Trigonal Bi3GaO6 from first principles

Bi3GaO6 was derived from In3AlO6 (R3; itself made from In2O3 by substitution) by replacing Al by Ga, then replacing In by Bi.

We optimised the atoms and lattice with plane-wave PBE in VASP, keeping the symmetry. We then ran the hybrid HSE06 (VASP) on the result. For comparison we relaxed it with the machine-learned potential MACE-MPA-0+D3(BJ).

Computing times, on virtual CPUs of a shared server
Method | k-points | One run
PBE (VASP) | 6×6×6 | 3.9 min on 2 CPUs
r2SCAN (VASP) | 6×6×6 | 9.7 min on 2 CPUs
HSE06 (VASP) | 3×3×3 | 6.3 min on 6 CPUs
MACE-MPA-0+D3(BJ) | n/a | under 1 s on 1 CPU
One run is the wall time to compute the 10-atom cell from scratch, at fixed geometry with those k-points, plus any analysis of its bands, orbitals and charges, which differs between methods.

The HSE06 k-mesh misses a band edge, which was reached by a step of 0.38 eV along the PBE bands. Spin-orbit coupling is left out of the properties listed below, though the crystal holds Bi.

data_Bi3GaO6
_symmetry_space_group_name_H-M 'R3'
_symmetry_Int_Tables_number 146
_cell_length_a 5.907
_cell_length_b 5.907
_cell_length_c 15.114
_cell_angle_alpha 90
_cell_angle_beta 90
_cell_angle_gamma 120
loop_
_atom_site_label
_atom_site_fract_x
_atom_site_fract_y
_atom_site_fract_z
O1 0.3344 0.2604 0.0889
O2 0.0305 0.2758 0.2451
Ga1 0 0 0.1468
Bi1 0 0 0.6386
Bi2 0 0 0.8555
Bi3 0 0 0.3573

Property | Method and value
Band gap (eV) | PBE gives 2.24, HSE06 gives 3.29
Formation energy (eV/atom) | PBE gives −1.281, MACE-MPA-0+D3(BJ) gives −1.533
Volume per atom (Å³) | PBE gives 15.22, MACE-MPA-0+D3(BJ) gives 14.71
Bulk modulus (GPa) | MACE-MPA-0+D3(BJ) gives 91
Harmonic-mean electron mass (m_e) | PBE gives 1.450

In PBE the gap is indirect; the valence edge is mainly O p.

At 0 K, local-orbital PBE in the program CP2K finds no imaginary vibration at the zone centre, though MACE-MPA-0+D3(BJ) finds a vibration that is very soft or unstable.